Relaxed structures: RbNaTlBi

Films of RbNaTlBi with (11-20) faces were cut to different thicknesses. Each has the bulk's composition, and bare surfaces. Indices refer to the conventional cell of the ordered crystal (R3m). The in-plane lattice was held at the bulk's, and all atoms relaxed.

RbNaTlBi (R3m), relaxed in PBEsol (GPAW):
{"group": "R3m", "cell": {"a": 5.281, "c": 18.775}, "sites": [["Bi", "3a", 0, 0, 0.2051], ["Na", "3a", 0, 0, 0.5233], ["Rb", "3a", 0, 0, 0.001], ["Tl", "3a", 0, 0, 0.7884]]}

RbNaTlBi (R3m), relaxed in HSE06 (VASP):
{"group": "R3m", "cell": {"a": 5.341, "c": 19.401}, "sites": [["Bi", "3a", 0, 0, 0.2016], ["Na", "3a", 0, 0, 0.5292], ["Rb", "3a", 0, 0, 0.9994], ["Tl", "3a", 0, 0, 0.7877]]}

The (11-20) surface of RbNaTlBi (R3m), 5.3 Å film, relaxed in r2SCAN (VASP):
8
Lattice="8.8602 -0.0886 0 -2.434 6.664 0 0 0 15.6446" pbc="T T F"
Rb 3.08 2.898 6.1
Na 6.971 4.646 6.226
Tl 3.791 6.571 6.788
Bi 0.762 5.895 7.228
Bi 6.41 2.518 8.417
Tl 0.578 3.284 8.857
Na 3.758 1.358 9.418
Rb 6.293 6.185 9.545

The (11-20) surface of RbNaTlBi (R3m), 5.3 Å film, relaxed in PBEsol (GPAW):
8
Lattice="8.7377 -0.0138 0 -2.3451 6.5548 0 0 0 15.6446" pbc="T T F"
Rb 3.1 2.859 6.093
Na 6.86 4.721 6.211
Tl 3.796 6.472 6.819
Bi 0.814 5.81 7.27
Bi 6.355 2.526 8.374
Tl 0.6 3.202 8.825
Na 3.663 1.451 9.433
Rb 6.297 6.13 9.551

The (11-20) surface of RbNaTlBi (R3m), 5.3 Å film, relaxed in HSE06 (VASP):
8
Lattice="8.9349 -0.1071 0 -2.4678 6.7243 0 0 0 15.6446" pbc="T T F"
Rb 3.095 2.934 6.198
Na 7.11 4.57 6.156
Tl 6.217 -0.04 6.712
Bi 0.732 5.958 7.255
Bi 6.434 2.543 8.39
Tl 0.516 3.375 8.933
Rb 6.329 6.243 9.446
Na 3.876 1.262 9.489

The (11-20) surface of RbNaTlBi (R3m), 7.9 Å film, relaxed in r2SCAN (VASP):
12
Lattice="8.8602 -0.0886 0 -2.434 6.664 0 0 0 18.2892" pbc="T T F"
Rb 3.172 3.077 5.842
Bi 0.755 5.825 6.557
Na -1.247 3.484 7.143
Tl 5.872 0.394 7.151
Na 3.169 0.903 9.145
Bi 5.197 3.122 9.145
Tl 1.468 4.066 9.145
Rb -2.404 6.653 9.145
Tl 5.872 0.394 11.138
Na -1.247 3.484 11.147
Bi 0.755 5.825 11.732
Rb 3.172 3.077 12.448

The (11-20) surface of RbNaTlBi (R3m), 7.9 Å film, relaxed in PBEsol (GPAW):
12
Lattice="8.7377 -0.0138 0 -2.3451 6.5548 0 0 0 18.2892" pbc="T T F"
Rb 3.18 3.014 5.82
Bi 0.818 5.727 6.561
Na 7.514 3.386 7.189
Tl 5.776 0.405 7.377
Na 3.07 0.957 9.145
Bi 4.973 3.283 9.145
Tl 1.636 4.097 9.145
Rb -2.249 6.538 9.145
Tl 5.776 0.405 10.913
Na 7.514 3.386 11.1
Bi 0.818 5.727 11.728
Rb 3.18 3.014 12.469

The (11-20) surface of RbNaTlBi (R3m), 7.9 Å film, relaxed in HSE06 (VASP):
12
Lattice="8.9349 -0.1071 0 -2.4678 6.7243 0 0 0 18.2892" pbc="T T F"
Rb 3.157 3.042 5.844
Bi 0.798 5.847 6.547
Na -1.318 3.591 7.129
Tl 5.933 0.378 7.158
Rb 0.048 0 9.145
Na 3.221 0.881 9.145
Bi 5.213 3.156 9.145
Tl 1.506 4.112 9.145
Tl 5.933 0.378 11.131
Na -1.318 3.591 11.16
Bi 0.798 5.847 11.742
Rb 3.157 3.042 12.445

The (11-20) surface of RbNaTlBi (R3m), 10.6 Å film, relaxed in r2SCAN (VASP):
16
Lattice="8.8602 -0.0886 0 -2.434 6.664 0 0 0 20.9337" pbc="T T F"
Rb 3.061 3.093 6.34
Na 7.5 3.576 6.253
Tl 5.994 0.314 6.571
Bi 0.619 5.96 6.72
Bi 6.007 2.74 8.823
Rb -0.011 0.087 9.09
Tl 0.511 3.886 9.141
Na 3.97 0.459 9.402
Na 7.183 3.747 11.532
Tl 6.158 0.51 11.793
Rb 3.202 3.375 11.843
Bi 0.36 6.117 12.111
Bi 6.266 2.584 14.213
Tl 0.347 3.69 14.363
Rb 6.274 6.381 14.594
Na 4.287 0.289 14.68

The (11-20) surface of RbNaTlBi (R3m), 10.6 Å film, relaxed in PBEsol (GPAW):
16
Lattice="8.7377 -0.0138 0 -2.3451 6.5548 0 0 0 20.9337" pbc="T T F"
Na 7.41 3.613 6.266
Rb 3.051 3.063 6.359
Tl 5.947 0.28 6.686
Bi 0.662 5.892 6.747
Bi 5.957 2.741 8.834
Rb 0.008 0.106 9.104
Tl 0.542 3.846 9.167
Na 3.86 0.534 9.413
Na 7.057 3.805 11.521
Tl 6.083 0.562 11.767
Rb 3.205 3.377 11.829
Bi 0.416 6.026 12.1
Bi 6.204 2.608 14.187
Tl 0.405 3.564 14.248
Rb 6.247 6.333 14.575
Na 4.214 0.343 14.668
